Relaxed structures: YPtBi

In YPtBi, one Pt atom in 8 was replaced by Co, Ni or Ag. All runs used one cell of 24 atoms, in which the atoms and the lattice relaxed.

YPtBi (F-43m), relaxed in r2SCAN (VASP):
{"group": "F-43m", "cell": {"a": 6.705}, "sites": [["Bi", "4a", 0, 0, 0], ["Pt", "4c", 0.25, 0.25, 0.25], ["Y", "4b", 0, 0, 0.5]]}

YPtBi (F-43m), relaxed in LAK (VASP):
{"group": "F-43m", "cell": {"a": 6.813}, "sites": [["Bi", "4a", 0, 0, 0], ["Pt", "4c", 0.25, 0.25, 0.25], ["Y", "4b", 0, 0, 0.5]]}

Co substituting for Pt in YPtBi (F-43m), 1 in 8, relaxed in r2SCAN (VASP):
{"group": "F-43m", "cell": {"a": 13.353}, "sites": [["Bi", "16e", 0.1199, 0.1199, 0.1199], ["Bi", "16e", 0.1249, 0.1249, 0.6249], ["Co", "4a", 0, 0, 0], ["Pt", "4b", 0, 0, 0.5], ["Pt", "24g", 0.0009, 0.25, 0.25], ["Y", "16e", 0.1236, 0.1236, 0.8764], ["Y", "16e", 0.1263, 0.1263, 0.3737]]}

Co substituting for Pt in YPtBi (F-43m), 1 in 8, relaxed in PBEsol (GPAW):
{"group": "F-43m", "cell": {"a": 13.23}, "sites": [["Bi", "16e", 0.12, 0.12, 0.12], ["Bi", "16e", 0.125, 0.125, 0.625], ["Co", "4a", 0, 0, 0], ["Pt", "4b", 0, 0, 0.5], ["Pt", "24g", 0.001, 0.25, 0.25], ["Y", "16e", 0.1234, 0.1234, 0.8766], ["Y", "16e", 0.1262, 0.1262, 0.3738]]}

Ni substituting for Pt in YPtBi (F-43m), 1 in 8, relaxed in r2SCAN (VASP):
{"group": "F-43m", "cell": {"a": 13.357}, "sites": [["Bi", "16e", 0.1218, 0.1218, 0.1218], ["Bi", "16e", 0.1249, 0.1249, 0.6249], ["Ni", "4a", 0, 0, 0], ["Pt", "4b", 0, 0, 0.5], ["Pt", "24g", 0.0003, 0.25, 0.75], ["Y", "16e", 0.1241, 0.1241, 0.8759], ["Y", "16e", 0.1257, 0.1257, 0.3743]]}

Ni substituting for Pt in YPtBi (F-43m), 1 in 8, relaxed in PBEsol (GPAW):
{"group": "F-43m", "cell": {"a": 13.234}, "sites": [["Bi", "16e", 0.1219, 0.1219, 0.1219], ["Bi", "16e", 0.125, 0.125, 0.625], ["Ni", "4a", 0, 0, 0], ["Pt", "4b", 0, 0, 0.5], ["Pt", "24g", 0.0001, 0.25, 0.75], ["Y", "16e", 0.1238, 0.1238, 0.8762], ["Y", "16e", 0.1256, 0.1256, 0.3744]]}

Ag substituting for Pt in YPtBi (F-43m), 1 in 8, relaxed in r2SCAN (VASP):
{"group": "F-43m", "cell": {"a": 13.472}, "sites": [["Ag", "4a", 0, 0, 0], ["Bi", "16e", 0.124, 0.124, 0.624], ["Bi", "16e", 0.126, 0.126, 0.126], ["Pt", "4b", 0, 0, 0.5], ["Pt", "24g", 0.0017, 0.25, 0.75], ["Y", "16e", 0.1252, 0.1252, 0.3748], ["Y", "16e", 0.1282, 0.1282, 0.8718]]}

Ag substituting for Pt in YPtBi (F-43m), 1 in 8, relaxed in PBEsol (GPAW):
{"group": "F-43m", "cell": {"a": 13.342}, "sites": [["Ag", "4a", 0, 0, 0], ["Bi", "16e", 0.1241, 0.1241, 0.6241], ["Bi", "16e", 0.126, 0.126, 0.126], ["Pt", "4b", 0, 0, 0.5], ["Pt", "24g", 0.0013, 0.25, 0.75], ["Y", "16e", 0.1251, 0.1251, 0.3749], ["Y", "16e", 0.1279, 0.1279, 0.8721]]}

Ag substituting for Pt in YPtBi (F-43m), 1 in 8, relaxed in LAK (VASP):
{"group": "F-43m", "cell": {"a": 13.708}, "sites": [["Ag", "4a", 0, 0, 0], ["Bi", "16e", 0.1238, 0.1238, 0.6238], ["Bi", "16e", 0.1262, 0.1262, 0.1262], ["Pt", "4b", 0, 0, 0.5], ["Pt", "24g", 0.0022, 0.25, 0.75], ["Y", "16e", 0.1253, 0.1253, 0.3747], ["Y", "16e", 0.1292, 0.1292, 0.8708]]}
